Ca4Nb2S9 (P63/m)

Ca4Nb2S9 was built from Ba4Nb2O9 (P63/m) by replacing Ba by Ca, then replacing O by S.

The geometry is from PBEsol (420 eV cutoff) under symmetry constraints. Single-point runs followed with the hybrid HSE06. Values from the machine-learned potential MACE-MPA-0 follow a separate relaxation.

Computing times, on virtual CPUs of a shared AMD EPYC server
Method | k-points | One run
PBEsol | 4×4×1 | 38 s on 1 CPU
r2SCAN | 4×4×1 | 14 s on 2 CPUs
HSE06 | 2×2×1 | 28 s on 2 CPUs
DD-RSH-CAM | 2×2×1 | 52 s on 2 CPUs
MACE-MPA-0 | n/a | under 1 s on 1 CPU
One run is the wall time to compute the 30-atom cell from scratch, at fixed geometry with those k-points, plus any analysis of its bands, orbitals and charges, which differs between methods. One run of DD-RSH-CAM leaves out the run for its permittivity.

A machine-learned potential finds that this structure, once disturbed, distorts and gains at least 17 meV per atom. The formation energy's elemental references include the S8 molecule.

{"space_group": "P63/m (No. 176)", "abc_angstrom": [6.708, 6.708, 18.349], "angles": [90, 90, 120], "sites": [["S", "6h", 0.4167, 0.0225, 0.25], ["S", "12i", 0.3378, 0.2889, 0.0965], ["Nb", "4f", 0.6667, 0.3333, 0.1522], ["Ca", "2a", 0, 0, 0.25], ["Ca", "2b", 0, 0, 0], ["Ca", "4f", 0.3333, 0.6667, 0.1521]]}

Property | Method and value
Band gap (eV) | PBEsol gives 1.55, HSE06 gives 2.48
Formation energy (eV/atom) | PBEsol gives −1.501, MACE-MPA-0 gives −1.441
Volume per atom (Å³) | PBEsol gives 23.84, MACE-MPA-0 gives 24.82
Harmonic-mean electron mass (m_e) | PBEsol gives 0.669

In PBEsol the gap is nearly direct; the valence edge is mainly S p; the conduction edge is mainly Nb d. r2SCAN in a DFT program disagrees on the harmonic-mean electron mass, giving 0.843 m_e.

At 0 K, PBEsol finds it unstable, with imaginary vibration at the zone centre (down to 92i cm⁻¹).